Relaxed structures: MgF2

The crystal structure of MgF2 was changed from rutile to Pa-3 or Pnnm. The composition was held, and the atoms and the lattice relaxed within each structure's symmetry.

MgF2 (P42/mnm), started as rutile, relaxed in LDA (VASP):
{"group": "P4_2/mnm", "cell": {"a": 4.549, "c": 3.011}, "sites": [["F", "4f", 0.1971, 0.8029, 0.5], ["Mg", "2a", 0, 0, 0]]}

MgF2 (Pa-3), relaxed in LDA (VASP):
{"group": "Pa-3", "cell": {"a": 4.862}, "sites": [["F", "8c", 0.1589, 0.6589, 0.8411], ["Mg", "4a", 0, 0, 0]]}
